Relaxed structures: BaHf3O6

In BaHf3O6, a fraction x of the Ba atoms was replaced by Sr. Every composition used one cell of 20 atoms with 2 of these sites, and the atoms and the lattice relaxed.

BaHf3O6 (R3m), relaxed in PBE (GPAW):
{"group": "R3m", "cell": {"a": 12.245, "c": 3.149}, "sites": [["Ba", "3a", 0, 0, 0.7342], ["Hf", "9b", 0.029, 0.5145, 0.9208], ["O", "18c", 0.0089, 0.2244, 0.7181]]}

SrHf3O6 (R3m), relaxed in PBE (GPAW):
{"group": "R3m", "cell": {"a": 12.311, "c": 3.083}, "sites": [["Hf", "9b", 0.1754, 0.3507, 0.4032], ["O", "18c", 0.124, 0.4514, 0.9564], ["Sr", "3a", 0, 0, 0.2466]]}
